Relaxed structures: BiSe

In BiSe, every Bi atom was replaced by P or As. Each began in the structure of BiSe, and the atoms and the lattice relaxed within its symmetry.

PSe (P-3m1), unstable to distortion according to a learned potential, relaxed in PBE+D3(BJ) (GPAW):
{"group": "P-3m1", "cell": {"a": 3.589, "c": 20.732}, "sites": [["P", "2c", 0, 0, 0.1353], ["P", "2d", "1/3", "2/3", 0.2946], ["P", "2d", "1/3", "2/3", 0.5273], ["Se", "2c", 0, 0, 0.3635], ["Se", "2d", "1/3", "2/3", 0.067], ["Se", "2d", "1/3", "2/3", 0.7851]]}
